Relaxed structures: ZrTa7C8

Biaxial strain was applied to ZrTa7C8 in the (001) plane. Positive strain is tensile. The atoms and the rest of the lattice relaxed, so that the only stress is the imposed one.

ZrTa7C8 (I4/mmm), -2.4% biaxial strain in the (001) plane, relaxed in PBEsol (VASP):
{"group": "I4/mmm", "cell": {"a": 4.365, "c": 17.998}, "sites": [["C", "4c", 0, 0.5, 0], ["C", "4d", 0, 0.5, 0.25], ["C", "4e", 0, 0, 0.1273], ["C", "4e", 0, 0, 0.3748], ["Ta", "2b", 0, 0, 0.5], ["Ta", "4e", 0, 0, 0.2505], ["Ta", "8g", 0, 0.5, 0.126], ["Zr", "2a", 0, 0, 0]]}

ZrTa7C8 (I4/mmm), -1.2% biaxial strain in the (001) plane, relaxed in PBEsol (VASP):
{"group": "I4/mmm", "cell": {"a": 4.418, "c": 17.917}, "sites": [["C", "4c", 0, 0.5, 0], ["C", "4d", 0, 0.5, 0.25], ["C", "4e", 0, 0, 0.1273], ["C", "4e", 0, 0, 0.3748], ["Ta", "2b", 0, 0, 0.5], ["Ta", "4e", 0, 0, 0.2506], ["Ta", "8g", 0, 0.5, 0.1259], ["Zr", "2a", 0, 0, 0]]}

ZrTa7C8 (I4/mmm), +1.2% biaxial strain in the (001) plane, relaxed in PBEsol (VASP):
{"group": "I4/mmm", "cell": {"a": 4.526, "c": 17.774}, "sites": [["C", "4c", 0, 0.5, 0], ["C", "4d", 0, 0.5, 0.25], ["C", "4e", 0, 0, 0.1274], ["C", "4e", 0, 0, 0.375], ["Ta", "2b", 0, 0, 0.5], ["Ta", "4e", 0, 0, 0.2507], ["Ta", "8g", 0, 0.5, 0.1256], ["Zr", "2a", 0, 0, 0]]}

ZrTa7C8 (I4/mmm), +2.4% biaxial strain in the (001) plane, relaxed in PBEsol (VASP):
{"group": "I4/mmm", "cell": {"a": 4.579, "c": 17.707}, "sites": [["C", "4c", 0, 0.5, 0], ["C", "4d", 0, 0.5, 0.25], ["C", "4e", 0, 0, 0.1275], ["C", "4e", 0, 0, 0.375], ["Ta", "2b", 0, 0, 0.5], ["Ta", "4e", 0, 0, 0.2508], ["Ta", "8g", 0, 0.5, 0.1255], ["Zr", "2a", 0, 0, 0]]}

ZrTa7C8 (I4/mmm), +2.4% biaxial strain in the (001) plane, other dimensions held, relaxed in PBEsol (VASP):
{"group": "I4/mmm", "cell": {"a": 4.579, "c": 17.842}, "sites": [["C", "4c", 0, 0.5, 0], ["C", "4d", 0, 0.5, 0.25], ["C", "4e", 0, 0, 0.1275], ["C", "4e", 0, 0, 0.375], ["Ta", "2b", 0, 0, 0.5], ["Ta", "4e", 0, 0, 0.2508], ["Ta", "8g", 0, 0.5, 0.1256], ["Zr", "2a", 0, 0, 0]]}
